Relaxed structures: Mg7Sb

In Mg7Sb, every Mg atom was replaced by Li, Al or Zn. Each began in the structure of Mg7Sb, and the atoms and the lattice relaxed within its symmetry.

Mg7Sb (P-6m2), relaxed in LDA (VASP):
{"group": "P-6m2", "cell": {"a": 6.232, "c": 5.172}, "sites": [["Mg", "1e", "2/3", "1/3", 0], ["Mg", "3j", 0.1693, 0.3386, 0], ["Mg", "3k", 0.5007, 0.0014, 0.5], ["Sb", "1b", 0, 0, 0.5]]}

Mg7Sb (P-6m2), relaxed in r2SCAN+SOC (our DFT code):
{"group": "P-6m2", "cell": {"a": 6.31, "c": 5.238}, "sites": [["Mg", "1e", "2/3", "1/3", 0], ["Mg", "3j", 0.169, 0.338, 0], ["Mg", "3k", 0.5007, 0.0013, 0.5], ["Sb", "1b", 0, 0, 0.5]]}

Mg7Sb (P-6m2), relaxed in OFR2 (VASP):
{"group": "P-6m2", "cell": {"a": 6.259, "c": 5.193}, "sites": [["Mg", "1e", "2/3", "1/3", 0], ["Mg", "3j", 0.1689, 0.3378, 0], ["Mg", "3k", 0.5003, 0.0005, 0.5], ["Sb", "1b", 0, 0, 0.5]]}

Li7Sb (P-6m2), unstable to distortion according to a learned potential, relaxed in r2SCAN (our DFT code):
{"group": "P-6m2", "cell": {"a": 6.09, "c": 4.749}, "sites": [["Li", "1e", "2/3", "1/3", 0], ["Li", "3j", 0.1575, 0.3151, 0], ["Li", "3k", 0.006, 0.503, 0.5], ["Sb", "1b", 0, 0, 0.5]]}

Li7Sb (P-6m2), unstable to distortion according to a learned potential, relaxed in PBEsol (our DFT code):
{"group": "P-6m2", "cell": {"a": 6.022, "c": 4.711}, "sites": [["Li", "1e", "2/3", "1/3", 0], ["Li", "3j", 0.1586, 0.3172, 0], ["Li", "3k", 0.0058, 0.5029, 0.5], ["Sb", "1b", 0, 0, 0.5]]}

Li7Sb (P-6m2), unstable to distortion according to a learned potential, relaxed in LDA (VASP):
{"group": "P-6m2", "cell": {"a": 5.932, "c": 4.647}, "sites": [["Li", "1e", "2/3", "1/3", 0], ["Li", "3j", 0.1588, 0.3175, 0], ["Li", "3k", 0.006, 0.503, 0.5], ["Sb", "1b", 0, 0, 0.5]]}

Li7Sb (P-6m2), unstable to distortion according to a learned potential, relaxed in r2SCAN+SOC (our DFT code):
{"group": "P-6m2", "cell": {"a": 6.094, "c": 4.744}, "sites": [["Li", "1e", "2/3", "1/3", 0], ["Li", "3j", 0.1575, 0.3149, 0], ["Li", "3k", 0.006, 0.503, 0.5], ["Sb", "1b", 0, 0, 0.5]]}

Li7Sb (P-6m2), unstable to distortion according to a learned potential, relaxed in OFR2 (VASP):
{"group": "P-6m2", "cell": {"a": 6.007, "c": 4.716}, "sites": [["Li", "1e", "2/3", "1/3", 0], ["Li", "3j", 0.157, 0.3141, 0], ["Li", "3k", 0.0032, 0.5016, 0.5], ["Sb", "1b", 0, 0, 0.5]]}

Li7Sb (P-6m2), unstable to distortion according to a learned potential, relaxed in HSE06 (our DFT code):
{"group": "P-6m2", "cell": {"a": 6.043, "c": 4.743}, "sites": [["Li", "1e", "2/3", "1/3", 0], ["Li", "3j", 0.1584, 0.3167, 0], ["Li", "3k", 0.0073, 0.5036, 0.5], ["Sb", "1b", 0, 0, 0.5]]}

Al7Sb (P-6m2), relaxed in PBEsol (our DFT code):
{"group": "P-6m2", "cell": {"a": 5.794, "c": 4.926}, "sites": [["Al", "1e", "2/3", "1/3", 0], ["Al", "3j", 0.1712, 0.3424, 0], ["Al", "3k", 0.5006, 0.0011, 0.5], ["Sb", "1b", 0, 0, 0.5]]}

Al7Sb (P-6m2), relaxed in LDA (VASP):
{"group": "P-6m2", "cell": {"a": 5.768, "c": 4.91}, "sites": [["Al", "1e", "2/3", "1/3", 0], ["Al", "3j", 0.1715, 0.343, 0], ["Al", "3k", 0.5006, 0.0013, 0.5], ["Sb", "1b", 0, 0, 0.5]]}

Al7Sb (P-6m2), relaxed in r2SCAN+SOC (our DFT code):
{"group": "P-6m2", "cell": {"a": 5.761, "c": 4.919}, "sites": [["Al", "1e", "2/3", "1/3", 0], ["Al", "3j", 0.1712, 0.3423, 0], ["Al", "3k", 0.5004, 0.0008, 0.5], ["Sb", "1b", 0, 0, 0.5]]}

Al7Sb (P-6m2), relaxed in OFR2 (VASP):
{"group": "P-6m2", "cell": {"a": 5.763, "c": 4.907}, "sites": [["Al", "1e", "2/3", "1/3", 0], ["Al", "3j", 0.1715, 0.343, 0], ["Al", "3k", 0.5004, 0.0009, 0.5], ["Sb", "1b", 0, 0, 0.5]]}

Al7Sb (P-6m2), relaxed in HSE06 (our DFT code):
{"group": "P-6m2", "cell": {"a": 5.908, "c": 4.791}, "sites": [["Al", "1e", "2/3", "1/3", 0], ["Al", "3j", 0.1744, 0.3488, 0], ["Al", "3k", 0.502, 0.0041, 0.5], ["Sb", "1b", 0, 0, 0.5]]}

Zn7Sb (P-6m2), unstable to distortion according to a learned potential, relaxed in PBEsol (our DFT code):
{"group": "P-6m2", "cell": {"a": 6.124, "c": 4.1}, "sites": [["Sb", "1b", 0, 0, 0.5], ["Zn", "1e", "2/3", "1/3", 0], ["Zn", "3j", 0.192, 0.384, 0], ["Zn", "3k", 0.5118, 0.0236, 0.5]]}

Zn7Sb (P-6m2), unstable to distortion according to a learned potential, relaxed in LDA (VASP):
{"group": "P-6m2", "cell": {"a": 6.082, "c": 4.02}, "sites": [["Sb", "1b", 0, 0, 0.5], ["Zn", "1e", "2/3", "1/3", 0], ["Zn", "3j", 0.1933, 0.3866, 0], ["Zn", "3k", 0.5126, 0.0251, 0.5]]}

Zn7Sb (P-6m2), unstable to distortion according to a learned potential, relaxed in r2SCAN+SOC (our DFT code):
{"group": "P-6m2", "cell": {"a": 6.189, "c": 4.103}, "sites": [["Sb", "1b", 0, 0, 0.5], ["Zn", "1e", "2/3", "1/3", 0], ["Zn", "3j", 0.1936, 0.3872, 0], ["Zn", "3k", 0.5133, 0.0267, 0.5]]}

Zn7Sb (P-6m2), unstable to distortion according to a learned potential, relaxed in OFR2 (VASP):
{"group": "P-6m2", "cell": {"a": 6.16, "c": 4.06}, "sites": [["Sb", "1b", 0, 0, 0.5], ["Zn", "1e", "2/3", "1/3", 0], ["Zn", "3j", 0.1934, 0.3867, 0], ["Zn", "3k", 0.5131, 0.0263, 0.5]]}

Zn7Sb (P-6m2), unstable to distortion according to a learned potential, relaxed in HSE06 (our DFT code):
{"group": "P-6m2", "cell": {"a": 6.282, "c": 4.162}, "sites": [["Sb", "1b", 0, 0, 0.5], ["Zn", "1e", "2/3", "1/3", 0], ["Zn", "3j", 0.1907, 0.3813, 0], ["Zn", "3k", 0.5103, 0.0206, 0.5]]}

Li7Sb (P-6m2), held on the lattice of Mg7Sb, relaxed in r2SCAN (our DFT code):
{"group": "P-6m2", "cell": {"a": 6.31, "c": 5.239}, "sites": [["Li", "1e", "2/3", "1/3", 0], ["Li", "3j", 0.1584, 0.3168, 0], ["Li", "3k", 0.0042, 0.5021, 0.5], ["Sb", "1b", 0, 0, 0.5]]}

Li7Sb (P-6m2), held on the lattice of Mg7Sb, relaxed in PBEsol (our DFT code):
{"group": "P-6m2", "cell": {"a": 6.301, "c": 5.229}, "sites": [["Li", "1e", "2/3", "1/3", 0], ["Li", "3j", 0.1586, 0.3173, 0], ["Li", "3k", 0.004, 0.502, 0.5], ["Sb", "1b", 0, 0, 0.5]]}

Li7Sb (P-6m2), held on the lattice of Mg7Sb, relaxed in LDA (VASP):
{"group": "P-6m2", "cell": {"a": 6.232, "c": 5.171}, "sites": [["Li", "1e", "2/3", "1/3", 0], ["Li", "3j", 0.1584, 0.3168, 0], ["Li", "3k", 0.0043, 0.5021, 0.5], ["Sb", "1b", 0, 0, 0.5]]}

Li7Sb (P-6m2), held on the lattice of Mg7Sb, relaxed in r2SCAN+SOC (our DFT code):
{"group": "P-6m2", "cell": {"a": 6.309, "c": 5.239}, "sites": [["Li", "1e", "2/3", "1/3", 0], ["Li", "3j", 0.1585, 0.317, 0], ["Li", "3k", 0.0044, 0.5022, 0.5], ["Sb", "1b", 0, 0, 0.5]]}

Li7Sb (P-6m2), held on the lattice of Mg7Sb, relaxed in HSE06 (our DFT code):
{"group": "P-6m2", "cell": {"a": 6.299, "c": 5.324}, "sites": [["Li", "1e", "2/3", "1/3", 0], ["Li", "3j", 0.1597, 0.3194, 0], ["Li", "3k", 0.0053, 0.5026, 0.5], ["Sb", "1b", 0, 0, 0.5]]}
